Relaxed structures: YHf2Rh3

In YHf2Rh3, a fraction x of the Hf atoms was replaced by Ti. Every composition used one cell of 12 atoms with 4 of these sites, and the atoms and the lattice relaxed.

YHf2Rh3 (P4/mmm), relaxed in r2SCAN (VASP):
{"group": "P4/mmm", "cell": {"a": 3.236, "c": 10.449}, "sites": [["Hf", "2g", 0, 0, 0.3392], ["Rh", "1d", 0.5, 0.5, 0.5], ["Rh", "2h", 0.5, 0.5, 0.2004], ["Y", "1a", 0, 0, 0]]}

YHf2Rh3 (P4/mmm), relaxed in PBEsol (VASP):
{"group": "P4/mmm", "cell": {"a": 3.22, "c": 10.287}, "sites": [["Hf", "2g", 0, 0, 0.3387], ["Rh", "1d", 0.5, 0.5, 0.5], ["Rh", "2h", 0.5, 0.5, 0.197], ["Y", "1a", 0, 0, 0]]}

Y2Hf3TiRh6 (I4mm), relaxed in PBEsol (VASP):
{"group": "I4mm", "cell": {"a": 4.495, "c": 20.63}, "sites": [["Hf", "2a", 0, 0, 0.3284], ["Hf", "2a", 0, 0, 0.67], ["Hf", "2a", 0, 0, 0.8297], ["Rh", "4b", 0, 0.5, 0.1011], ["Rh", "4b", 0, 0.5, 0.2482], ["Rh", "4b", 0, 0.5, 0.4016], ["Ti", "2a", 0, 0, 0.1681], ["Y", "2a", 0, 0, 0.001], ["Y", "2a", 0, 0, 0.5009]]}

YHfTiRh3 (I4/mmm), relaxed in PBEsol (VASP):
{"group": "I4/mmm", "cell": {"a": 4.44, "c": 20.619}, "sites": [["Hf", "4e", 0, 0, 0.3279], ["Rh", "4d", 0, 0.5, 0.25], ["Rh", "8g", 0, 0.5, 0.101], ["Ti", "4e", 0, 0, 0.1693], ["Y", "2a", 0, 0, 0], ["Y", "2b", 0, 0, 0.5]]}

Y2HfTi3Rh6 (I4mm), relaxed in PBEsol (VASP):
{"group": "I4mm", "cell": {"a": 4.386, "c": 20.575}, "sites": [["Hf", "2a", 0, 0, 0.8268], ["Rh", "4b", 0, 0.5, 0.1041], ["Rh", "4b", 0, 0.5, 0.2475], ["Rh", "4b", 0, 0.5, 0.3993], ["Ti", "2a", 0, 0, 0.1709], ["Ti", "2a", 0, 0, 0.3286], ["Ti", "2a", 0, 0, 0.6701], ["Y", "2a", 0, 0, 0.0008], ["Y", "2a", 0, 0, 0.5012]]}

YTi2Rh3 (P4/mmm), relaxed in PBEsol (VASP):
{"group": "P4/mmm", "cell": {"a": 3.062, "c": 10.266}, "sites": [["Rh", "1d", 0.5, 0.5, 0.5], ["Rh", "2h", 0.5, 0.5, 0.2088], ["Ti", "2g", 0, 0, 0.3442], ["Y", "1a", 0, 0, 0]]}
